BeCd4S2Te3 (R3m)

This crystal was modelled from MgCd4S2Te3 (R3m; itself made from CdTe by substitution) by replacing Mg by Be.

Our DFT code relaxed the cell in r2SCAN, with our DFT code's soft PAW datasets, plane waves to 500 eV, Gaussian smearing of 0.02 eV. That geometry also served for the hybrid HSE06 (VASP).

Computing times, on virtual CPUs of a shared AMD EPYC server
Method | k-points | One run
r2SCAN (our DFT code) | 7×7×7 | 2.9 min on 1 CPU
HSE06 (VASP) | 4×4×4 | not given
DD-RSH-CAM (VASP) | 4×4×4 | not given
One run is the wall time to compute the 10-atom cell from scratch, at fixed geometry with those k-points, plus any analysis of its bands, orbitals and charges, which differs between methods. One run of DD-RSH-CAM (VASP) leaves out the run for its permittivity.

Spin-orbit coupling is left out of the properties listed below, though the crystal holds Te. The formation energy's elemental references include the S8 molecule. For the thermal conductivity, force constants were fitted to randomly displaced supercells, with k-meshes of their own, for the phonons' Boltzmann equation with three-phonon, four-phonon and isotope scattering. The crystal is perfect, ordered and at its 0 K volume, and conduction and scattering by electrons are left out. With r2SCAN or PBEsol, half of about 90 measured crystals came within a fifth and nine in ten within a factor of 2, not counting the softest and most anharmonic, for which no value is given. A random alloy can conduct several times less than an ordered one, and tens of times less if its masses differ widely. A learned potential lacks long-range dipole forces, and is typically 10 to 25% from DFT.

Trigonal, R3m (No. 160, hexagonal axes), with a = 4.311 Å, c = 53.256 Å
Be 3a (0, 0, 0.1965)
S 3a (0, 0, 0.9452), 3a (0, 0, 0.1577)
Cd 3a (0, 0, 0.9925), 3a (0, 0, 0.5972), 3a (0, 0, 0.8100), 3a (0, 0, 0.4010)
Te 3a (0, 0, 0.5441), 3a (0, 0, 0.7572), 3a (0, 0, 0.3486)

Method | Band gap (eV) | Formation energy (eV/atom) | Volume per atom (Å³) | Mean lattice thermal conductivity at 300 K (W/(m K))
r2SCAN | 0.57 | −0.614 | 28.57 | 2.76
HSE06 | 0.98 | n/a | n/a | n/a

In r2SCAN the gap is direct; the valence edge is mainly Te p; the conduction edge is mainly Cd s. PBEsol in the program VASP disagrees on the band gap, giving 0.07 eV. The hybrid DD-RSH-CAM in the program VASP disagrees on the band gap, giving 1.41 eV.

At 0 K, r2SCAN finds no imaginary vibration at the zone centre.